Relaxed structures: TiPdCuIn

In TiPdCuIn, every Ti atom was replaced by Zr, Hf or Ta. Each began in the structure of TiPdCuIn, and the atoms and the lattice relaxed within its symmetry.

TiPdCuIn (F-43m), relaxed in PBEsol (VASP):
{"group": "F-43m", "cell": {"a": 6.273}, "sites": [["Cu", "4d", 0.25, 0.25, 0.75], ["In", "4b", 0, 0, 0.5], ["Pd", "4c", 0.25, 0.25, 0.25], ["Ti", "4a", 0, 0, 0]]}

TiPdCuIn (F-43m), relaxed in LDA (GPAW):
{"group": "F-43m", "cell": {"a": 6.204}, "sites": [["Cu", "4d", 0.25, 0.25, 0.75], ["In", "4b", 0, 0, 0.5], ["Pd", "4c", 0.25, 0.25, 0.25], ["Ti", "4a", 0, 0, 0]]}

TiPdCuIn (F-43m), relaxed in MS-PBEl (VASP):
{"group": "F-43m", "cell": {"a": 6.312}, "sites": [["Cu", "4d", 0.25, 0.25, 0.75], ["In", "4b", 0, 0, 0.5], ["Pd", "4c", 0.25, 0.25, 0.25], ["Ti", "4a", 0, 0, 0]]}

TiPdCuIn (F-43m), relaxed in LAK (VASP):
{"group": "F-43m", "cell": {"a": 6.428}, "sites": [["Cu", "4d", 0.25, 0.25, 0.75], ["In", "4b", 0, 0, 0.5], ["Pd", "4c", 0.25, 0.25, 0.25], ["Ti", "4a", 0, 0, 0]]}

TiPdCuIn (F-43m), relaxed in vdW-DF-cx (SIESTA):
{"group": "F-43m", "cell": {"a": 6.306}, "sites": [["Cu", "4d", 0.25, 0.25, 0.75], ["In", "4b", 0, 0, 0.5], ["Pd", "4c", 0.25, 0.25, 0.25], ["Ti", "4a", 0, 0, 0]]}

ZrPdCuIn (F-43m), relaxed in LDA (GPAW):
{"group": "F-43m", "cell": {"a": 6.379}, "sites": [["Cu", "4d", 0.25, 0.25, 0.75], ["In", "4b", 0, 0, 0.5], ["Pd", "4c", 0.25, 0.25, 0.25], ["Zr", "4a", 0, 0, 0]]}

ZrPdCuIn (F-43m), relaxed in MS-PBEl (VASP):
{"group": "F-43m", "cell": {"a": 6.49}, "sites": [["Cu", "4d", 0.25, 0.25, 0.75], ["In", "4b", 0, 0, 0.5], ["Pd", "4c", 0.25, 0.25, 0.25], ["Zr", "4a", 0, 0, 0]]}

ZrPdCuIn (F-43m), relaxed in LAK (VASP):
{"group": "F-43m", "cell": {"a": 6.619}, "sites": [["Cu", "4d", 0.25, 0.25, 0.75], ["In", "4b", 0, 0, 0.5], ["Pd", "4c", 0.25, 0.25, 0.25], ["Zr", "4a", 0, 0, 0]]}

HfPdCuIn (F-43m), relaxed in LDA (GPAW):
{"group": "F-43m", "cell": {"a": 6.351}, "sites": [["Cu", "4d", 0.25, 0.25, 0.75], ["Hf", "4a", 0, 0, 0], ["In", "4b", 0, 0, 0.5], ["Pd", "4c", 0.25, 0.25, 0.25]]}

HfPdCuIn (F-43m), relaxed in MS-PBEl (VASP):
{"group": "F-43m", "cell": {"a": 6.444}, "sites": [["Cu", "4d", 0.25, 0.25, 0.75], ["Hf", "4a", 0, 0, 0], ["In", "4b", 0, 0, 0.5], ["Pd", "4c", 0.25, 0.25, 0.25]]}

HfPdCuIn (F-43m), relaxed in LAK (VASP):
{"group": "F-43m", "cell": {"a": 6.568}, "sites": [["Cu", "4d", 0.25, 0.25, 0.75], ["Hf", "4a", 0, 0, 0], ["In", "4b", 0, 0, 0.5], ["Pd", "4c", 0.25, 0.25, 0.25]]}

TaPdCuIn (F-43m), relaxed in PBEsol (VASP):
{"group": "F-43m", "cell": {"a": 6.33}, "sites": [["Cu", "4d", 0.25, 0.25, 0.75], ["In", "4b", 0, 0, 0.5], ["Pd", "4c", 0.25, 0.25, 0.25], ["Ta", "4a", 0, 0, 0]]}

TaPdCuIn (F-43m), relaxed in LDA (GPAW):
{"group": "F-43m", "cell": {"a": 6.269}, "sites": [["Cu", "4d", 0.25, 0.25, 0.75], ["In", "4b", 0, 0, 0.5], ["Pd", "4c", 0.25, 0.25, 0.25], ["Ta", "4a", 0, 0, 0]]}

TaPdCuIn (F-43m), relaxed in MS-PBEl (VASP):
{"group": "F-43m", "cell": {"a": 6.35}, "sites": [["Cu", "4d", 0.25, 0.25, 0.75], ["In", "4b", 0, 0, 0.5], ["Pd", "4c", 0.25, 0.25, 0.25], ["Ta", "4a", 0, 0, 0]]}

TaPdCuIn (F-43m), relaxed in LAK (VASP):
{"group": "F-43m", "cell": {"a": 6.476}, "sites": [["Cu", "4d", 0.25, 0.25, 0.75], ["In", "4b", 0, 0, 0.5], ["Pd", "4c", 0.25, 0.25, 0.25], ["Ta", "4a", 0, 0, 0]]}

TaPdCuIn (F-43m), relaxed in vdW-DF-cx (SIESTA):
{"group": "F-43m", "cell": {"a": 6.357}, "sites": [["Cu", "4d", 0.25, 0.25, 0.75], ["In", "4b", 0, 0, 0.5], ["Pd", "4c", 0.25, 0.25, 0.25], ["Ta", "4a", 0, 0, 0]]}

ZrPdCuIn (F-43m), held on the lattice of TiPdCuIn, relaxed in r2SCAN (VASP):
{"group": "F-43m", "cell": {"a": 6.317}, "sites": [["Cu", "4d", 0.25, 0.25, 0.75], ["In", "4b", 0, 0, 0.5], ["Pd", "4c", 0.25, 0.25, 0.25], ["Zr", "4a", 0, 0, 0]]}

ZrPdCuIn (F-43m), held on the lattice of TiPdCuIn, relaxed in PBEsol (VASP):
{"group": "F-43m", "cell": {"a": 6.273}, "sites": [["Cu", "4d", 0.25, 0.25, 0.75], ["In", "4b", 0, 0, 0.5], ["Pd", "4c", 0.25, 0.25, 0.25], ["Zr", "4a", 0, 0, 0]]}

ZrPdCuIn (F-43m), held on the lattice of TiPdCuIn, relaxed in LDA (GPAW):
{"group": "F-43m", "cell": {"a": 6.204}, "sites": [["Cu", "4d", 0.25, 0.25, 0.75], ["In", "4b", 0, 0, 0.5], ["Pd", "4c", 0.25, 0.25, 0.25], ["Zr", "4a", 0, 0, 0]]}

ZrPdCuIn (F-43m), held on the lattice of TiPdCuIn, relaxed in MS-PBEl (VASP):
{"group": "F-43m", "cell": {"a": 6.311}, "sites": [["Cu", "4d", 0.25, 0.25, 0.75], ["In", "4b", 0, 0, 0.5], ["Pd", "4c", 0.25, 0.25, 0.25], ["Zr", "4a", 0, 0, 0]]}

ZrPdCuIn (F-43m), held on the lattice of TiPdCuIn, relaxed in LAK (VASP):
{"group": "F-43m", "cell": {"a": 6.429}, "sites": [["Cu", "4d", 0.25, 0.25, 0.75], ["In", "4b", 0, 0, 0.5], ["Pd", "4c", 0.25, 0.25, 0.25], ["Zr", "4a", 0, 0, 0]]}
